Relaxed structures: K2BaPtO4

In K2BaPtO4, one Pt atom in 4 was replaced by Sb or Bi. All runs used one cell of 32 atoms, in which the atoms and the lattice relaxed.

Sb substituting for Pt in K2BaPtO4 (I-4m2), 1 in 4, relaxed in r2SCAN (VASP):
{"group": "I-4", "cell": {"a": 8.871, "c": 15.089}, "sites": [["Ba", "8g", 0.2218, 0.7748, 0.8584], ["K", "4e", 0, 0, 0.2812], ["K", "4f", 0, 0.5, 0.0249], ["K", "8g", 0.2311, 0.2393, 0.8754], ["O", "8g", 0.0051, 0.7796, 0.9992], ["O", "8g", 0.0071, 0.2804, 0.7446], ["O", "8g", 0.0097, 0.7178, 0.2419], ["O", "8g", 0.0224, 0.8201, 0.4345], ["Pt", "2a", 0, 0, 0], ["Pt", "2c", 0, 0.5, 0.25], ["Pt", "2d", 0, 0.5, 0.75], ["Sb", "2b", 0, 0, 0.5]]}

Sb substituting for Pt in K2BaPtO4 (I-4m2), 1 in 4, relaxed in PBEsol (VASP):
{"group": "I-4", "cell": {"a": 8.818, "c": 14.999}, "sites": [["Ba", "8g", 0.2213, 0.7752, 0.8575], ["K", "4e", 0, 0, 0.2814], ["K", "4f", 0, 0.5, 0.0243], ["K", "8g", 0.2303, 0.239, 0.876], ["O", "8g", 0.0065, 0.7794, 0.999], ["O", "8g", 0.0076, 0.2799, 0.7446], ["O", "8g", 0.0099, 0.7183, 0.2414], ["O", "8g", 0.0249, 0.8187, 0.4334], ["Pt", "2a", 0, 0, 0], ["Pt", "2c", 0, 0.5, 0.25], ["Pt", "2d", 0, 0.5, 0.75], ["Sb", "2b", 0, 0, 0.5]]}

Bi substituting for Pt in K2BaPtO4 (I-4m2), 1 in 4, relaxed in r2SCAN (VASP):
{"group": "Fmm2", "cell": {"a": 12.638, "b": 12.7, "c": 14.173}, "sites": [["Ba", "8c", 0, 0.238, 0.7516], ["Ba", "8d", 0.2478, 0, 0.4983], ["Bi", "4a", 0, 0, 0.3434], ["K", "4a", 0, 0, 0.1005], ["K", "4a", 0, 0, 0.5924], ["K", "8b", 0.25, 0.25, 0.3769], ["K", "8c", 0, 0.2496, 0.5018], ["K", "8d", 0.2424, 0, 0.7506], ["O", "16e", 0.1077, 0.1071, 0.8771], ["O", "16e", 0.1123, 0.111, 0.3933], ["O", "16e", 0.1418, 0.1438, 0.131], ["O", "16e", 0.1418, 0.1418, 0.6324], ["Pt", "4a", 0, 0, 0.8758], ["Pt", "8b", 0.25, 0.25, 0.1323]]}

Bi substituting for Pt in K2BaPtO4 (I-4m2), 1 in 4, relaxed in PBEsol (VASP):
{"group": "Fmm2", "cell": {"a": 12.543, "b": 12.639, "c": 14.083}, "sites": [["Ba", "8c", 0, 0.2381, 0.7509], ["Ba", "8d", 0.2474, 0, 0.4967], ["Bi", "4a", 0, 0, 0.3428], ["K", "4a", 0, 0, 0.1012], ["K", "4a", 0, 0, 0.5916], ["K", "8b", 0.25, 0.25, 0.3761], ["K", "8c", 0, 0.2494, 0.5011], ["K", "8d", 0.2426, 0, 0.7496], ["O", "16e", 0.1081, 0.1073, 0.876], ["O", "16e", 0.1132, 0.1111, 0.3953], ["O", "16e", 0.1411, 0.1439, 0.1316], ["O", "16e", 0.1415, 0.1418, 0.6333], ["Pt", "4a", 0, 0, 0.8751], ["Pt", "8b", 0.25, 0.25, 0.1328]]}
